Crystal record: CuAg3SO (R3m)

CuAg3SO was modelled from Ag2O (Pn-3m) by replacing 50% of the O by S in an ordered pattern, then replacing 25% of the Ag by Cu in an ordered pattern.

Method
PBE: plane-wave DFT (our DFT code), gave the structure
HSE06: hybrid DFT (VASP), at the PBE geometry
PBE+U: plane-wave DFT (VASP; U = 5.2 eV on Cu d), relaxed for itself
MACE-MPA-0: machine-learned potential, relaxed for itself

Computing times, on virtual CPUs of a shared Intel Xeon (Granite Rapids) server
Method | k-points | One run
PBE (our DFT code) | 5×5×5 | 35 s on 1 CPU
PBE+U (VASP) | 5×5×5 | not given
r2SCAN (our DFT code) | 5×5×5 | 38 s on 1 CPU
HSE06 (VASP) | 3×3×3 | not given
MACE-MPA-0 | n/a | under 1 s on 1 CPU
One run is the wall time to compute the 6-atom cell from scratch, at fixed geometry with those k-points, plus any analysis of its bands, orbitals and charges, which differs between methods.

The formation energy's elemental references include the S8 molecule.

Properties
Property | PBE | HSE06 | PBE+U | MACE-MPA-0
Band gap (eV) | 0.62 | 1.83 | 0.71 | n/a
Formation energy (eV/atom) | −0.145 | n/a | n/a | −0.198
Volume per atom (Å³) | 20.59 | n/a | 20.57 | 20.89
Bulk modulus (GPa) | 57 | n/a | n/a | 60
Harmonic-mean electron mass (m_e) | 0.489 | n/a | 0.402 | n/a
Harmonic-mean hole mass (m_e) | 0.47 | n/a | 0.48 | n/a

In PBE the gap is direct.

Stability
At 0 K, PBE finds no imaginary vibration at the zone centre, though r2SCAN in our DFT code finds almost no stiffness against one strain. Its PBE energy of mixing from Ag4SO and Cu4SO in the P-43m structure is −14 meV/atom.

Structure
The crystal is trigonal (R3m). Its primitive cell in POSCAR format:
CuAg3SO
1.0
-4.9949 0.2666 -0.2666
0.2666 0.2666 4.9949
-0.2666 4.9949 0.2666
O S Cu Ag
1 1 1 3
Direct
0.0056 0.0056 0.9944
0.4958 0.4958 0.5042
0.769 0.769 0.231
0.2354 0.2354 0.2411
0.7589 0.2354 0.7646
0.2354 0.7589 0.7646